Relaxed structures: InGa2Bi3

Biaxial strain was applied to InGa2Bi3 in the (10-10) plane. Positive strain is tensile. Indices refer to the conventional cell of the ordered crystal (P3m1). On the cubic axes of the simpler crystal in which Ga and In aren't told apart, (10-10) is of the type {211}. The atoms and the rest of the lattice relaxed, so that the only stress is the imposed one.

InGa2Bi3 (P3m1), +0.75% biaxial strain in the (10-10) plane, relaxed in PBE (Quantum ESPRESSO):
{"group": "Cm", "cell": {"a": 7.995, "b": 4.679, "c": 11.54, "beta": 90.23}, "sites": [["Bi", "2a", 0.0007, 0, 0.9867], ["Bi", "2a", 0.1674, 0.5, 0.3442], ["Bi", "2a", 0.3338, 0, 0.6658], ["Ga", "2a", 0.333, 0, 0.4223], ["Ga", "2a", 0.4994, 0.5, 0.7439], ["In", "2a", 0.1658, 0.5, 0.0871]]}

InGa2Bi3 (P3m1), +1.5% biaxial strain in the (10-10) plane, relaxed in PBE (Quantum ESPRESSO):
{"group": "Cm", "cell": {"a": 7.942, "b": 4.714, "c": 11.626, "beta": 90.54}, "sites": [["Bi", "2a", 0.0014, 0, 0.9863], ["Bi", "2a", 0.168, 0.5, 0.344], ["Bi", "2a", 0.3343, 0, 0.6654], ["Ga", "2a", 0.3327, 0, 0.4227], ["Ga", "2a", 0.4989, 0.5, 0.7441], ["In", "2a", 0.1649, 0.5, 0.0875]]}

InGa2Bi3 (P3m1), +2.25% biaxial strain in the (10-10) plane, relaxed in PBE (Quantum ESPRESSO):
{"group": "Cm", "cell": {"a": 7.903, "b": 4.748, "c": 11.713, "beta": 90.82}, "sites": [["Bi", "2a", 0.0018, 0, 0.986], ["Bi", "2a", 0.1683, 0.5, 0.3437], ["Bi", "2a", 0.3347, 0, 0.6652], ["Ga", "2a", 0.3323, 0, 0.423], ["Ga", "2a", 0.4986, 0.5, 0.7444], ["In", "2a", 0.1642, 0.5, 0.0877]]}

InGa2Bi3 (P3m1), +2.25% biaxial strain in the (10-10) plane, other dimensions held, relaxed in PBE (Quantum ESPRESSO):
{"group": "Cm", "cell": {"a": 8.044, "b": 4.748, "c": 11.712, "beta": 90.0}, "sites": [["Bi", "2a", 0.0014, 0, 0.9868], ["Bi", "2a", 0.168, 0.5, 0.3438], ["Bi", "2a", 0.3341, 0, 0.6656], ["Ga", "2a", 0.3327, 0, 0.4225], ["Ga", "2a", 0.4988, 0.5, 0.7444], ["In", "2a", 0.1649, 0.5, 0.0869]]}
